Tetragonal Fe4Co3PtNi2 from first principles

The starting structure is that of CoFe (Pm-3m), with 2/5 of the Co replaced by Ni and 1/5 of the Fe replaced by Pt in one ordered arrangement.

The geometry is from PBEsol (420 eV cutoff) under symmetry constraints. Single-point runs followed with the hybrid HSE06. Values from the machine-learned potential MACE-MPA-0 follow a separate relaxation.

Computing times, on virtual CPUs of a shared AMD EPYC server
Method | k-points | One run
PBEsol | 10×10×2 | 1.9 min on 1 CPU
r2SCAN | 10×10×2 | 1.9 min on 1 CPU
HSE06 | 10×10×2 | 1.9 min on 8 CPUs
MACE-MPA-0 | n/a | under 1 s on 1 CPU
One run is the wall time to compute the 10-atom cell from scratch, at fixed geometry with those k-points, plus any analysis of its bands, orbitals and charges, which differs between methods.

PBEsol: This metal's shear constants change too much with the k-mesh or smearing to give. HSE06 tends to make a metal's bands too wide and its moments too large, so a GGA is often nearer to measurement. The density of states is a broadened average over interpolated bands, and can be 20% or more from the value at the Fermi level itself. Bulk Fe4Co3PtNi2 was computed with parallel spins. At its relaxed geometry under PBEsol, the lower of two antiparallel starts ends within 15 meV per magnetic atom, so the true order is left open.

The crystal is tetragonal, P4mm (No. 99), with a = 2.836 Å, c = 14.153 Å. Its sites are Fe 1a (0, 0, 0.0027), 1a (0, 0, 0.1980), 1a (0, 0, 0.3923), 1a (0, 0, 0.8080); Co 1b (1/2, 1/2, 0.2936), 1b (1/2, 1/2, 0.7173), 1b (1/2, 1/2, 0.9084); Ni 1b (1/2, 1/2, 0.1003), 1b (1/2, 1/2, 0.4805); Pt 1a (0, 0, 0.5990).

Property | PBEsol | HSE06 | MACE-MPA-0
Formation energy (eV/atom) | −0.004 | n/a | −0.023
Spin moment per atom (μB) | 1.78 | 1.99 | n/a
Volume per atom (Å³) | 11.38 | n/a | 12.06
Bulk modulus (GPa) | 221 | n/a | 191
Density of states at E_F (states/eV per atom) | 0.89 | 0.29 | n/a
Highest phonon at Γ (cm⁻¹) | 285 | n/a | 248

It has no band gap in PBEsol, and the states at the Fermi level are mainly Fe d and Ni d. It has none in HSE06 either. r2SCAN in a DFT program disagrees on the formation energy, giving −0.146 eV/atom.

At 0 K, PBEsol finds no imaginary vibration at the zone centre.